Relaxed structures: Mg3MoN4

Biaxial strain was applied to Mg3MoN4 in the (010) plane. Positive strain is tensile. Indices refer to the conventional cell of the ordered crystal (Pmn21). The atoms and the rest of the lattice relaxed, so that the only stress is the imposed one.

Mg3MoN4 (Pmn21), relaxed in HSE06 (VASP):
{"group": "Pmn2_1", "cell": {"a": 6.711, "b": 5.804, "c": 5.224}, "sites": [["Mg", "2a", 0, 0.8392, 0.0001], ["Mg", "4b", 0.2475, 0.6693, 0.5009], ["Mo", "2a", 0, 0.1709, 0.5097], ["N", "2a", 0, 0.1737, 0.8602], ["N", "2a", 0, 0.8665, 0.4037], ["N", "4b", 0.2296, 0.3222, 0.403]]}

Mg3MoN4 (Pmn21), relaxed in PBEsol (VASP):
{"group": "Pmn2_1", "cell": {"a": 6.728, "b": 5.818, "c": 5.206}, "sites": [["Mg", "2a", 0, 0.8386, 0.9991], ["Mg", "4b", 0.2475, 0.669, 0.5], ["Mo", "2a", 0, 0.1707, 0.5091], ["N", "2a", 0, 0.1732, 0.863], ["N", "2a", 0, 0.8649, 0.4038], ["N", "4b", 0.2307, 0.3226, 0.4032]]}

Mg3MoN4 (Pmn21), -0.75% biaxial strain in the (010) plane, relaxed in HSE06 (VASP):
{"group": "Pmn2_1", "cell": {"a": 6.66, "b": 5.842, "c": 5.185}, "sites": [["Mg", "2a", 0, 0.8405, 0.9991], ["Mg", "4b", 0.2469, 0.6682, 0.4998], ["Mo", "2a", 0, 0.1708, 0.5094], ["N", "2a", 0, 0.1731, 0.8619], ["N", "2a", 0, 0.8679, 0.4042], ["N", "4b", 0.2304, 0.3232, 0.4036]]}

Mg3MoN4 (Pmn21), -0.75% biaxial strain in the (010) plane, relaxed in PBEsol (VASP):
{"group": "Pmn2_1", "cell": {"a": 6.678, "b": 5.859, "c": 5.167}, "sites": [["Mg", "2a", 0, 0.8401, 0.998], ["Mg", "4b", 0.2469, 0.6679, 0.4987], ["Mo", "2a", 0, 0.1706, 0.5089], ["N", "2a", 0, 0.1727, 0.8648], ["N", "2a", 0, 0.8663, 0.4045], ["N", "4b", 0.2315, 0.3236, 0.404]]}

Mg3MoN4 (Pmn21), -0.75% biaxial strain in the (010) plane, relaxed in r2SCAN (VASP):
{"group": "Pmn2_1", "cell": {"a": 6.673, "b": 5.852, "c": 5.182}, "sites": [["Mg", "2a", 0, 0.8398, 0.9989], ["Mg", "4b", 0.247, 0.6679, 0.4995], ["Mo", "2a", 0, 0.1705, 0.5091], ["N", "2a", 0, 0.1726, 0.8646], ["N", "2a", 0, 0.8656, 0.4037], ["N", "4b", 0.2318, 0.3238, 0.4031]]}

Mg3MoN4 (Pmn21), +0.75% biaxial strain in the (010) plane, relaxed in HSE06 (VASP):
{"group": "Pmn2_1", "cell": {"a": 6.761, "b": 5.766, "c": 5.264}, "sites": [["Mg", "2a", 0, 0.8379, 0.0011], ["Mg", "4b", 0.2481, 0.6703, 0.5021], ["Mo", "2a", 0, 0.1711, 0.51], ["N", "2a", 0, 0.1743, 0.8585], ["N", "2a", 0, 0.8652, 0.4031], ["N", "4b", 0.2287, 0.3212, 0.4024]]}

Mg3MoN4 (Pmn21), +0.75% biaxial strain in the (010) plane, relaxed in PBEsol (VASP):
{"group": "Pmn2_1", "cell": {"a": 6.779, "b": 5.778, "c": 5.245}, "sites": [["Mg", "2a", 0, 0.8372, 0.0002], ["Mg", "4b", 0.2481, 0.6701, 0.5012], ["Mo", "2a", 0, 0.1708, 0.5094], ["N", "2a", 0, 0.1738, 0.8613], ["N", "2a", 0, 0.8634, 0.4031], ["N", "4b", 0.2299, 0.3216, 0.4026]]}

Mg3MoN4 (Pmn21), +0.75% biaxial strain in the (010) plane, relaxed in r2SCAN (VASP):
{"group": "Pmn2_1", "cell": {"a": 6.773, "b": 5.776, "c": 5.26}, "sites": [["Mg", "2a", 0, 0.8372, 0.0009], ["Mg", "4b", 0.2482, 0.67, 0.5018], ["Mo", "2a", 0, 0.1708, 0.5097], ["N", "2a", 0, 0.1738, 0.8612], ["N", "2a", 0, 0.8629, 0.4026], ["N", "4b", 0.2302, 0.3218, 0.4018]]}

Mg3MoN4 (Pmn21), +1.5% biaxial strain in the (010) plane, relaxed in HSE06 (VASP):
{"group": "Pmn2_1", "cell": {"a": 6.811, "b": 5.73, "c": 5.303}, "sites": [["Mg", "2a", 0, 0.8368, 0.002], ["Mg", "4b", 0.2486, 0.6713, 0.5031], ["Mo", "2a", 0, 0.1712, 0.5102], ["N", "2a", 0, 0.1749, 0.8568], ["N", "2a", 0, 0.8639, 0.4027], ["N", "4b", 0.2279, 0.3202, 0.4018]]}

Mg3MoN4 (Pmn21), +1.5% biaxial strain in the (010) plane, relaxed in PBEsol (VASP):
{"group": "Pmn2_1", "cell": {"a": 6.829, "b": 5.739, "c": 5.284}, "sites": [["Mg", "2a", 0, 0.8359, 0.0011], ["Mg", "4b", 0.2486, 0.6713, 0.5023], ["Mo", "2a", 0, 0.171, 0.5097], ["N", "2a", 0, 0.1744, 0.8596], ["N", "2a", 0, 0.862, 0.4025], ["N", "4b", 0.2291, 0.3206, 0.4019]]}

Mg3MoN4 (Pmn21), +1.5% biaxial strain in the (010) plane, relaxed in r2SCAN (VASP):
{"group": "Pmn2_1", "cell": {"a": 6.824, "b": 5.738, "c": 5.299}, "sites": [["Mg", "2a", 0, 0.8361, 0.0018], ["Mg", "4b", 0.2487, 0.671, 0.5028], ["Mo", "2a", 0, 0.1709, 0.5099], ["N", "2a", 0, 0.1744, 0.8595], ["N", "2a", 0, 0.8616, 0.4021], ["N", "4b", 0.2294, 0.3209, 0.4013]]}

Mg3MoN4 (Pmn21), +1.5% biaxial strain in the (010) plane, other dimensions held, relaxed in HSE06 (VASP):
{"group": "Pmn2_1", "cell": {"a": 6.811, "b": 5.803, "c": 5.303}, "sites": [["Mg", "2a", 0, 0.839, 0.0013], ["Mg", "4b", 0.2481, 0.6707, 0.5022], ["Mo", "2a", 0, 0.1713, 0.5101], ["N", "2a", 0, 0.1747, 0.8569], ["N", "2a", 0, 0.8667, 0.4035], ["N", "4b", 0.2277, 0.3207, 0.4027]]}

Mg3MoN4 (Pmn21), +1.5% biaxial strain in the (010) plane, other dimensions held, relaxed in PBEsol (VASP):
{"group": "Pmn2_1", "cell": {"a": 6.829, "b": 5.818, "c": 5.284}, "sites": [["Mg", "2a", 0, 0.8382, 0.0004], ["Mg", "4b", 0.2481, 0.6705, 0.5013], ["Mo", "2a", 0, 0.1711, 0.5096], ["N", "2a", 0, 0.1742, 0.8597], ["N", "2a", 0, 0.8649, 0.4035], ["N", "4b", 0.2289, 0.3211, 0.4028]]}

Mg3MoN4 (Pmn21), +1.5% biaxial strain in the (010) plane, other dimensions held, relaxed in r2SCAN (VASP):
{"group": "Pmn2_1", "cell": {"a": 6.824, "b": 5.813, "c": 5.299}, "sites": [["Mg", "2a", 0, 0.8382, 0.0011], ["Mg", "4b", 0.2482, 0.6703, 0.5019], ["Mo", "2a", 0, 0.171, 0.5098], ["N", "2a", 0, 0.1742, 0.8596], ["N", "2a", 0, 0.8643, 0.403], ["N", "4b", 0.2292, 0.3213, 0.4021]]}
